Relaxed structures: AlAs

In strained AlAs, one As atom in 27 was replaced by P or Sn. All runs used one cell of 54 atoms, in which the atoms and the lattice normal to the strained plane relaxed.

P substituting for As in AlAs (I-4m2), under +1.5% of biaxial strain in the (001) plane, 1 in 27, relaxed in PBE (GPAW):
{"group": "I-4m2", "cell": {"a": 12.342, "c": 16.923}, "sites": [["Al", "2a", 0, 0, 0], ["Al", "4e", 0, 0, 0.3334], ["Al", "8g", 0.1666, 0.1666, 0.5], ["Al", "8i", 0, 0.3332, 0.9999], ["Al", "8i", 0, 0.3335, 0.3332], ["Al", "8i", 0, 0.3375, 0.6687], ["Al", "16j", 0.1665, 0.1668, 0.8334], ["As", "4f", 0, 0.5, 0.0833], ["As", "8h", 0.1668, 0.3332, 0.25], ["As", "8i", 0, 0.1666, 0.0834], ["As", "8i", 0, 0.1668, 0.4166], ["As", "8i", 0, 0.1678, 0.7498], ["As", "16j", 0.1661, 0.3338, 0.5838], ["P", "2d", 0, 0.5, 0.75]]}

Sn substituting for As in AlAs (I-4m2), under +1.5% of biaxial strain in the (001) plane, 1 in 27, spin-polarized, relaxed in PBE (GPAW):
{"group": "I-4m2", "cell": {"a": 12.342, "c": 17.061}, "sites": [["Al", "2a", 0, 0, 0], ["Al", "4e", 0, 0, 0.3334], ["Al", "8g", "1/6", "1/6", 0.5], ["Al", "8i", 0, 0.3231, 0.6641], ["Al", "8i", 0, 0.3333, 0.3336], ["Al", "8i", 0, 0.334, 0.9995], ["Al", "16j", 0.1661, 0.1674, 0.1665], ["As", "4f", 0, 0.5, 0.0832], ["As", "8h", 0.1664, 0.3336, 0.25], ["As", "8i", 0, 0.1628, 0.7509], ["As", "8i", 0, 0.1666, 0.4168], ["As", "8i", 0, 0.1673, 0.0827], ["As", "16j", 0.1677, 0.3323, 0.9173], ["Sn", "2d", 0, 0.5, 0.75]]}
